Computed properties of Cu2HfAs2 (P-3m1)

The starting structure is a calculated one from the Alexandria database (agm002145699).

How was it computed?
r2SCAN: meta-GGA DFT (our DFT code), gave the structure
HSE06: hybrid DFT (our DFT code), relaxed for itself
PBEsol: plane-wave DFT (our DFT code), relaxed for itself
MACE-MPA-0: machine-learned potential, relaxed for itself

Computing times, on virtual CPUs of a shared AMD EPYC server
Method | k-points | One run
r2SCAN (our DFT code) | 10×10×6 | 39 s on 1 CPU
r2SCAN (VASP) | 10×10×6 | not given
PBEsol (our DFT code) | 10×10×6 | 25 s on 1 CPU
r2SCAN+D3(BJ)+SOC (our DFT code) | 10×10×6 | 68 s on 1 CPU
HSE06 (our DFT code) | 8×8×5 | 31 s on 4 CPUs
HSE12s (our DFT code) | 8×8×5 | 33 s on 4 CPUs
MACE-MPA-0 | n/a | under 1 s on 1 CPU
One run is the wall time to compute the 5-atom cell from scratch, at fixed geometry with those k-points, plus any analysis of its bands, orbitals and charges, which differs between methods.

HSE06 tends to make a metal's bands too wide and its moments too large, so a GGA is often nearer to measurement. The density of states is a broadened average over interpolated bands, and can be 20% or more from the value at the Fermi level itself.

Where are the atoms?
The crystal is trigonal, P-3m1 (No. 164), with a = 3.923 Å, c = 6.351 Å. Its sites are Cu 2d (1/3, 2/3, 0.368); As 2d (2/3, 1/3, 0.243); Hf 1a (0, 0, 0).

What is known of its stability?
At 0 K, r2SCAN finds no imaginary vibration at the zone centre, though MACE-MPA-0 finds it unstable, with imaginary vibration in a supercell of 40 atoms (down to 36i cm⁻¹).

What does the calculation predict?
Property | Method and value
Formation energy (eV/atom) | r2SCAN gives −0.501, HSE06 gives −0.552, PBEsol gives −0.419, MACE-MPA-0 gives −0.396
Volume per atom (Å³) | r2SCAN gives 16.93, HSE06 gives 17.17, PBEsol gives 16.53, MACE-MPA-0 gives 17.21
Bulk modulus (GPa) | HSE06 gives 113, PBEsol gives 127, MACE-MPA-0 gives 105
Density of states at E_F (states/eV per atom) | r2SCAN gives 0.12, HSE06 gives 0.10, PBEsol gives 0.15
Shear modulus (GPa) | HSE06 gives 54, PBEsol gives 42, MACE-MPA-0 gives 30
Debye temperature from elasticity (K) | HSE06 gives 318, PBEsol gives 281, MACE-MPA-0 gives 239

It has no band gap in r2SCAN. It has none in HSE06 or HSE12s either.